Computed properties of Ta6NiPt3 (Amm2)

This crystal was built from Ta3Ni2 (I4/mmm) by replacing 75% of the Ni by Pt in an ordered pattern.

We optimised the atoms and lattice with plane-wave r2SCAN in our DFT code, keeping the symmetry. For comparison we relaxed it with PBEsol (our DFT code) and the machine-learned potential PET-OMat-S.

Computing times, on virtual CPUs of a shared AMD EPYC server
Method | k-points | One run
r2SCAN (our DFT code) | 8×7×8 | 3.5 min on 1 CPU
PBEsol (our DFT code) | 8×7×8 | 2.1 min on 1 CPU
OFR2 (VASP) | 8×7×8 | not given
r2SCAN (our DFT code, second run) | 8×7×8 | 1.7 min on 1 CPU
PET-OMat-S | n/a | under 1 s on 1 CPU
One run is the wall time to compute the 10-atom cell from scratch, at fixed geometry with those k-points, plus any analysis of its bands, orbitals and charges, which differs between methods.

The properties listed below are for a state with no moment on Ni. The density of states is a broadened average over interpolated bands, and can be 20% or more from the value at the Fermi level itself. The k-mesh alone can make changes of about 3% in the density of states, so its trend here is hardly resolved.

The crystal is orthorhombic (Amm2). Its primitive cell in POSCAR format:
Ta6NiPt3
1.0
3.2985 3.2985 0
3.2997 -3.2997 0
-1.6492 -1.6492 -7.5866
Pt Ni Ta
3 1 6
Direct
0.7999 0 0.5998
0.3007 0.5 0.6014
0.1966 0 0.3933
0.6963 0.5 0.3926
0.9998 0 0.9995
0.5033 0.5 0.0066
0.6114 0 0.2228
0.1117 0.5 0.2235
0.8902 0.5 0.7803
0.3902 0 0.7803

Property | r2SCAN | PBEsol | PET-OMat-S
Formation energy (eV/atom) | −0.437 | −0.408 | −0.417
Volume per atom (Å³) | 16.51 | 16.23 | 16.81
Bulk modulus (GPa) | n/a | 236 | 212
Density of states within 0.4 eV of E_F (states/eV per atom) | 0.75 | 0.78 | n/a
Shear modulus (GPa) | n/a | 73 | 68
Debye temperature from elasticity (K) | n/a | 269 | 261

It has no band gap in r2SCAN, and the states at the Fermi level are mainly Ta d. The force field EAM disagrees on the shear modulus, giving 44 GPa.

At 0 K, r2SCAN finds no imaginary vibration at the zone centre.